Relaxed structures: Hf2TiVO8

In Hf2TiVO8, one Hf atom in 6 (site 1 of 2) was replaced by Sb, Er or Ta. All runs used one cell of 36 atoms, in which the atoms and the lattice relaxed.

Hf2TiVO8 (Pmmm), spin-polarized, relaxed in PBEsol (our DFT code):
{"group": "Pmmm", "cell": {"a": 3.086, "b": 6.584, "c": 6.639}, "sites": [["Hf", "1b", 0.5, 0, 0], ["Hf", "1h", 0.5, 0.5, 0.5], ["O", "2m", 0, 0.2053, 0], ["O", "2n", 0, 0.292, 0.5], ["O", "2s", 0.5, 0, 0.3167], ["O", "2t", 0.5, 0.5, 0.1872], ["Ti", "1e", 0, 0.5, 0], ["V", "1c", 0, 0, 0.5]]}

Hf2TiVO8 (Pmmm), spin-polarized, relaxed in r2SCAN-L (VASP):
{"group": "Pmmm", "cell": {"a": 3.113, "b": 6.569, "c": 6.646}, "sites": [["Hf", "1b", 0.5, 0, 0], ["Hf", "1h", 0.5, 0.5, 0.5], ["O", "2m", 0, 0.2048, 0], ["O", "2n", 0, 0.2926, 0.5], ["O", "2s", 0.5, 0, 0.3146], ["O", "2t", 0.5, 0.5, 0.1885], ["Ti", "1e", 0, 0.5, 0], ["V", "1c", 0, 0, 0.5]]}

Hf2TiVO8 (Pmmm), spin-polarized, relaxed in HSE06 (our DFT code):
{"group": "Pmmm", "cell": {"a": 3.106, "b": 6.551, "c": 6.644}, "sites": [["Hf", "1b", 0.5, 0, 0], ["Hf", "1h", 0.5, 0.5, 0.5], ["O", "2m", 0, 0.206, 0], ["O", "2n", 0, 0.2909, 0.5], ["O", "2s", 0.5, 0, 0.3162], ["O", "2t", 0.5, 0.5, 0.187], ["Ti", "1e", 0, 0.5, 0], ["V", "1c", 0, 0, 0.5]]}

Sb substituting for Hf (site 1 of 2) in Hf2TiVO8 (Pmmm), 1 in 6, spin-polarized, relaxed in PBEsol (our DFT code):
{"group": "Pmmm", "cell": {"a": 6.583, "b": 6.607, "c": 9.288}, "sites": [["Hf", "1f", 0.5, 0.5, 0], ["Hf", "2q", 0, 0, 0.3344], ["Hf", "2t", 0.5, 0.5, 0.3332], ["O", "2j", 0.2046, 0, 0.5], ["O", "2l", 0.2942, 0.5, 0.5], ["O", "2m", 0, 0.3061, 0], ["O", "2o", 0.5, 0.1857, 0], ["O", "4u", 0, 0.3147, 0.3324], ["O", "4v", 0.5, 0.185, 0.3318], ["O", "4w", 0.202, 0, 0.1614], ["O", "4x", 0.2932, 0.5, 0.1663], ["Sb", "1a", 0, 0, 0], ["Ti", "1d", 0.5, 0, 0.5], ["Ti", "2s", 0.5, 0, 0.1646], ["V", "1g", 0, 0.5, 0.5], ["V", "2r", 0, 0.5, 0.1709]]}

Sb substituting for Hf (site 1 of 2) in Hf2TiVO8 (Pmmm), 1 in 6, spin-polarized, relaxed in r2SCAN (our DFT code):
{"group": "Pmmm", "cell": {"a": 6.572, "b": 6.615, "c": 9.352}, "sites": [["Hf", "1f", 0.5, 0.5, 0], ["Hf", "2q", 0, 0, 0.334], ["Hf", "2t", 0.5, 0.5, 0.3334], ["O", "2j", 0.2048, 0, 0.5], ["O", "2l", 0.2953, 0.5, 0.5], ["O", "2m", 0, 0.3022, 0], ["O", "2o", 0.5, 0.1861, 0], ["O", "4u", 0, 0.3131, 0.3312], ["O", "4v", 0.5, 0.1852, 0.3313], ["O", "4w", 0.2013, 0, 0.1597], ["O", "4x", 0.293, 0.5, 0.1659], ["Sb", "1a", 0, 0, 0], ["Ti", "1d", 0.5, 0, 0.5], ["Ti", "2s", 0.5, 0, 0.1643], ["V", "1g", 0, 0.5, 0.5], ["V", "2r", 0, 0.5, 0.1716]]}

Sb substituting for Hf (site 1 of 2) in Hf2TiVO8 (Pmmm), 1 in 6, spin-polarized, relaxed in HSE06 (our DFT code):
{"group": "Pmmm", "cell": {"a": 6.563, "b": 6.614, "c": 9.329}, "sites": [["Hf", "1f", 0.5, 0.5, 0], ["Hf", "2q", 0, 0, 0.3331], ["Hf", "2t", 0.5, 0.5, 0.3348], ["O", "2j", 0.2047, 0, 0.5], ["O", "2l", 0.2996, 0.5, 0.5], ["O", "2m", 0, 0.3021, 0], ["O", "2o", 0.5, 0.1856, 0], ["O", "4u", 0, 0.3124, 0.3248], ["O", "4v", 0.5, 0.1837, 0.3306], ["O", "4w", 0.2015, 0, 0.1585], ["O", "4x", 0.2905, 0.5, 0.1649], ["Sb", "1a", 0, 0, 0], ["Ti", "1d", 0.5, 0, 0.5], ["Ti", "2s", 0.5, 0, 0.1641], ["V", "1g", 0, 0.5, 0.5], ["V", "2r", 0, 0.5, 0.1725]]}

Er substituting for Hf (site 1 of 2) in Hf2TiVO8 (Pmmm), 1 in 6, spin-polarized, relaxed in PBEsol (our DFT code):
{"group": "Pmmm", "cell": {"a": 6.588, "b": 6.682, "c": 9.281}, "sites": [["Er", "1a", 0, 0, 0], ["Hf", "1f", 0.5, 0.5, 0], ["Hf", "2q", 0, 0, 0.3343], ["Hf", "2t", 0.5, 0.5, 0.3337], ["O", "2j", 0.2056, 0, 0.5], ["O", "2l", 0.2892, 0.5, 0.5], ["O", "2m", 0, 0.3303, 0], ["O", "2o", 0.5, 0.1889, 0], ["O", "4u", 0, 0.3188, 0.3344], ["O", "4v", 0.5, 0.1905, 0.3363], ["O", "4w", 0.2122, 0, 0.1778], ["O", "4x", 0.2908, 0.5, 0.167], ["Ti", "1d", 0.5, 0, 0.5], ["Ti", "2s", 0.5, 0, 0.1681], ["V", "1g", 0, 0.5, 0.5], ["V", "2r", 0, 0.5, 0.1657]]}

Er substituting for Hf (site 1 of 2) in Hf2TiVO8 (Pmmm), 1 in 6, spin-polarized, relaxed in r2SCAN (our DFT code):
{"group": "Pmmm", "cell": {"a": 6.584, "b": 6.697, "c": 9.34}, "sites": [["Er", "1a", 0, 0, 0], ["Hf", "1f", 0.5, 0.5, 0], ["Hf", "2q", 0, 0, 0.3338], ["Hf", "2t", 0.5, 0.5, 0.3331], ["O", "2j", 0.2046, 0, 0.5], ["O", "2l", 0.2863, 0.5, 0.5], ["O", "2m", 0, 0.3301, 0], ["O", "2o", 0.5, 0.1889, 0], ["O", "4u", 0, 0.3175, 0.3274], ["O", "4v", 0.5, 0.1915, 0.3373], ["O", "4w", 0.2131, 0, 0.1783], ["O", "4x", 0.2917, 0.5, 0.1669], ["Ti", "1d", 0.5, 0, 0.5], ["Ti", "2s", 0.5, 0, 0.1678], ["V", "1g", 0, 0.5, 0.5], ["V", "2r", 0, 0.5, 0.1674]]}

Ta substituting for Hf (site 1 of 2) in Hf2TiVO8 (Pmmm), 1 in 6, spin-polarized, relaxed in PBEsol (our DFT code):
{"group": "Pmmm", "cell": {"a": 6.591, "b": 6.617, "c": 9.25}, "sites": [["Hf", "1f", 0.5, 0.5, 0], ["Hf", "2q", 0, 0, 0.3334], ["Hf", "2t", 0.5, 0.5, 0.3331], ["O", "2j", 0.2046, 0, 0.5], ["O", "2l", 0.2944, 0.5, 0.5], ["O", "2m", 0, 0.3021, 0], ["O", "2o", 0.5, 0.1857, 0], ["O", "4u", 0, 0.3147, 0.3313], ["O", "4v", 0.5, 0.1851, 0.3315], ["O", "4w", 0.2007, 0, 0.1593], ["O", "4x", 0.2929, 0.5, 0.1657], ["Ta", "1a", 0, 0, 0], ["Ti", "1d", 0.5, 0, 0.5], ["Ti", "2s", 0.5, 0, 0.1654], ["V", "1g", 0, 0.5, 0.5], ["V", "2r", 0, 0.5, 0.1689]]}

Ta substituting for Hf (site 1 of 2) in Hf2TiVO8 (Pmmm), 1 in 6, spin-polarized, relaxed in r2SCAN (our DFT code):
{"group": "Pmmm", "cell": {"a": 6.578, "b": 6.627, "c": 9.328}, "sites": [["Hf", "1f", 0.5, 0.5, 0], ["Hf", "2q", 0, 0, 0.3333], ["Hf", "2t", 0.5, 0.5, 0.3331], ["O", "2j", 0.2053, 0, 0.5], ["O", "2l", 0.2948, 0.5, 0.5], ["O", "2m", 0, 0.3004, 0], ["O", "2o", 0.5, 0.1862, 0], ["O", "4u", 0, 0.3128, 0.3319], ["O", "4v", 0.5, 0.1855, 0.3312], ["O", "4w", 0.2009, 0, 0.1592], ["O", "4x", 0.2929, 0.5, 0.1657], ["Ta", "1a", 0, 0, 0], ["Ti", "1d", 0.5, 0, 0.5], ["Ti", "2s", 0.5, 0, 0.1653], ["V", "1g", 0, 0.5, 0.5], ["V", "2r", 0, 0.5, 0.1702]]}

Ta substituting for Hf (site 1 of 2) in Hf2TiVO8 (Pmmm), 1 in 6, spin-polarized, relaxed in r2SCAN-L (VASP):
{"group": "Pmmm", "cell": {"a": 6.582, "b": 6.628, "c": 9.33}, "sites": [["Hf", "1f", 0.5, 0.5, 0], ["Hf", "2q", 0, 0, 0.3336], ["Hf", "2t", 0.5, 0.5, 0.3332], ["O", "2j", 0.2044, 0, 0.5], ["O", "2l", 0.2954, 0.5, 0.5], ["O", "2m", 0, 0.3016, 0], ["O", "2o", 0.5, 0.1867, 0], ["O", "4u", 0, 0.3122, 0.3322], ["O", "4v", 0.5, 0.1861, 0.3314], ["O", "4w", 0.2006, 0, 0.16], ["O", "4x", 0.2939, 0.5, 0.1659], ["Ta", "1a", 0, 0, 0], ["Ti", "1d", 0.5, 0, 0.5], ["Ti", "2s", 0.5, 0, 0.1656], ["V", "1g", 0, 0.5, 0.5], ["V", "2r", 0, 0.5, 0.17]]}

Ta substituting for Hf (site 1 of 2) in Hf2TiVO8 (Pmmm), 1 in 6, spin-polarized, relaxed in HSE06 (our DFT code):
{"group": "Pmmm", "cell": {"a": 6.57, "b": 6.625, "c": 9.313}, "sites": [["Hf", "1f", 0.5, 0.5, 0], ["Hf", "2q", 0, 0, 0.3327], ["Hf", "2t", 0.5, 0.5, 0.3348], ["O", "2j", 0.2051, 0, 0.5], ["O", "2l", 0.2998, 0.5, 0.5], ["O", "2m", 0, 0.3014, 0], ["O", "2o", 0.5, 0.1856, 0], ["O", "4u", 0, 0.3122, 0.3245], ["O", "4v", 0.5, 0.1839, 0.3305], ["O", "4w", 0.2012, 0, 0.1582], ["O", "4x", 0.2902, 0.5, 0.1646], ["Ta", "1a", 0, 0, 0], ["Ti", "1d", 0.5, 0, 0.5], ["Ti", "2s", 0.5, 0, 0.1651], ["V", "1g", 0, 0.5, 0.5], ["V", "2r", 0, 0.5, 0.1713]]}
